Relaxed structures: ZnO

The amount of Fe in strained ZnO was varied, by putting it in place of one Zn atom in cells of 32, 16 and 8 atoms. In each cell the atoms and the lattice normal to the strained plane relaxed.

ZnO (I4/mmm), under -0.8% of biaxial strain in the (001) plane, relaxed in PBE (GPAW):
{"group": "I4/mmm", "cell": {"a": 2.998, "c": 4.444}, "sites": [["O", "2b", 0, 0, 0.5], ["Zn", "2a", 0, 0, 0]]}

ZnO (I4/mmm), under -0.8% of biaxial strain in the (001) plane, relaxed in r2SCAN (GPAW):
{"group": "I4/mmm", "cell": {"a": 2.998, "c": 4.305}, "sites": [["O", "2b", 0, 0, 0.5], ["Zn", "2a", 0, 0, 0]]}

Fe substituting for Zn in ZnO (I4/mmm), under -0.8% of biaxial strain in the (001) plane, 6.25% Fe, spin-polarized, relaxed in PBEsol (VASP):
{"group": "I4/mmm", "cell": {"a": 8.48, "c": 8.657}, "sites": [["Fe", "2a", 0, 0, 0], ["O", "4d", 0, 0.5, 0.25], ["O", "4e", 0, 0, 0.2402], ["O", "8f", 0.25, 0.25, 0.25], ["O", "8i", 0, 0.2515, 0], ["O", "8j", 0, 0.2474, 0.5], ["Zn", "2b", 0, 0, 0.5], ["Zn", "4c", 0, 0.5, 0], ["Zn", "8h", 0.2499, 0.2499, 0], ["Zn", "16n", 0, 0.2509, 0.2505]]}

Fe substituting for Zn in ZnO (I4/mmm), under -0.8% of biaxial strain in the (001) plane, 12.5% Fe, spin-polarized, relaxed in PBEsol (VASP):
{"group": "I4/mmm", "cell": {"a": 5.996, "c": 8.676}, "sites": [["Fe", "2a", 0, 0, 0], ["O", "4d", 0, 0.5, 0.25], ["O", "4e", 0, 0, 0.2523], ["O", "8h", 0.2482, 0.2482, 0], ["Zn", "2b", 0, 0, 0.5], ["Zn", "4c", 0, 0.5, 0], ["Zn", "8f", 0.25, 0.25, 0.25]]}

Fe substituting for Zn in ZnO (I4/mmm), under -0.8% of biaxial strain in the (001) plane, 25% Fe, spin-polarized, relaxed in PBEsol (VASP):
8
Lattice="2.9981 2.9981 0 -2.9981 2.9981 0 0 -2.9981 4.3574" pbc="T T T"
Fe 0 0 0
O -1.499 1.499 0
O 1.499 1.499 0
Zn 0 2.998 0
O 0 0 2.2
Zn -1.499 1.499 2.179
Zn 1.499 1.499 2.179
O 0 2.998 2.157

Fe substituting for Zn in ZnO (I4/mmm), under -0.8% of biaxial strain in the (001) plane, 25% Fe, spin-polarized, relaxed in PBE (GPAW):
8
Lattice="2.9981 2.9981 0 -2.9981 2.9981 0 0 -2.9981 4.5178" pbc="T T T"
Fe 0 0 0
O -1.499 1.499 0
O 1.499 1.499 0
Zn 0 2.998 0
O 0 2.998 2.212
O 0 0 2.306
Zn -1.499 1.499 2.259
Zn 1.499 1.499 2.259

Fe substituting for Zn in ZnO (I4/mmm), under -0.8% of biaxial strain in the (001) plane, 25% Fe, spin-polarized, relaxed in r2SCAN (GPAW):
8
Lattice="2.9981 2.9981 0 -2.9981 2.9981 0 0 -2.9981 4.3823" pbc="T T T"
Fe 0 0 0
O -1.499 1.499 0
O 1.499 1.499 0
Zn 0 2.998 0
O 0 2.998 2.137
O 0 0 2.246
Zn -1.499 1.499 2.191
Zn 1.499 1.499 2.191
